Relaxed structures: Sr2HfZrO6

Biaxial strain was applied to Sr2HfZrO6 in the (001) plane. Positive strain is tensile. The atoms and the rest of the lattice relaxed, so that the only stress is the imposed one.

Sr2HfZrO6 (I4/m), -0.8% biaxial strain in the (001) plane, relaxed in PBEsol (VASP):
{"group": "I4/m", "cell": {"a": 5.68, "c": 8.325}, "sites": [["Hf", "2b", 0, 0, 0.5], ["O", "4e", 0, 0, 0.2513], ["O", "8h", 0.1886, 0.691, 0.5], ["Sr", "4d", 0, 0.5, 0.25], ["Zr", "2a", 0, 0, 0]]}

Sr2HfZrO6 (I4/m), +0.8% biaxial strain in the (001) plane, relaxed in PBEsol (VASP):
{"group": "I4/m", "cell": {"a": 5.772, "c": 8.259}, "sites": [["Hf", "2b", 0, 0, 0.5], ["O", "4e", 0, 0, 0.2511], ["O", "8h", 0.1938, 0.6965, 0.5], ["Sr", "4d", 0, 0.5, 0.25], ["Zr", "2a", 0, 0, 0]]}

Sr2HfZrO6 (I4/m), +1.6% biaxial strain in the (001) plane, relaxed in PBEsol (VASP):
{"group": "I4/m", "cell": {"a": 5.817, "c": 8.228}, "sites": [["Hf", "2b", 0, 0, 0.5], ["O", "4e", 0, 0, 0.251], ["O", "8h", 0.1962, 0.699, 0.5], ["Sr", "4d", 0, 0.5, 0.25], ["Zr", "2a", 0, 0, 0]]}

Sr2HfZrO6 (I4/m), +1.6% biaxial strain in the (001) plane, other dimensions held, relaxed in PBEsol (VASP):
{"group": "I4/m", "cell": {"a": 5.817, "c": 8.291}, "sites": [["Hf", "2b", 0, 0, 0.5], ["O", "4e", 0, 0, 0.2511], ["O", "8h", 0.1963, 0.6991, 0.5], ["Sr", "4d", 0, 0.5, 0.25], ["Zr", "2a", 0, 0, 0]]}
